Computed properties of InPtAlF6 (P312)

InPtAlF6 was built from InNiAlF6 (P312) by replacing Ni by Pt. Relaxed with r2SCAN (GPAW) in place of r2SCAN (VASP), this cell has proportions that differ by 2%, so its geometry is uncertain.

Method
VASP relaxed the cell in r2SCAN, with PBE PAW potentials (F, Al, In_d, Pt), a 520 eV cutoff, Gaussian smearing of 0.1 eV. A copy was also relaxed with PBEsol (VASP), the machine-learned potential MACE-MPA-0 and vdW-DF2 (VASP).

Computing times, on virtual CPUs of a shared Intel Xeon server
Method | k-points | One run
r2SCAN (VASP) | 7×7×5 | not given
r2SCAN (GPAW) | 7×7×5 | 2 min on 8 CPUs
PBEsol (VASP) | 7×7×5 | not given
vdW-DF2 (VASP) | 7×7×5 | not given
rSCAN (VASP) | 7×7×5 | not given
MACE-MPA-0 | n/a | under 1 s on 1 CPU
One run is the wall time to compute the 9-atom cell from scratch, at fixed geometry with those k-points, plus any analysis of its bands, orbitals and charges, which differs between methods.

vdW-DF2 is the second nonlocal van der Waals functional, made for molecules. The density of states is a broadened average over interpolated bands, and can be 20% or more from the value at the Fermi level itself. A review of the runs doubts the band gap, density of states, formation energy and volume per atom from PBEsol (VASP), vdW-DF2 (VASP), r2SCAN (VASP) and rSCAN (VASP), as a missing or small moment may come from starting with too little spin, or none.

Properties
Method | Formation energy (eV/atom) | Volume per atom (Å³) | Density of states at E_F (states/eV per atom)
r2SCAN | −2.255 | 15.95 | 1.13
PBEsol | −2.024 | 15.91 | 1.12
MACE-MPA-0 | n/a | 16.86 | n/a
vdW-DF2 | −2.424 | 17.20 | 1.16

It has no band gap in r2SCAN, and the states at the Fermi level are mainly Pt d. The hybrid HSE06 in the program VASP has no result, as it failed a test of convergence.

Stability
At 0 K, MACE-MPA-0 finds it unstable, with imaginary vibration at the zone centre (down to 144i cm⁻¹).

Structure
The crystal is trigonal, P312 (No. 149), with a = 5.499 Å, c = 5.481 Å. Its sites are F 6l (0.3901, 0.3255, 0.188); Al 1e (2/3, 1/3, 0); Pt 1a (0, 0, 0); In 1d (1/3, 2/3, 1/2).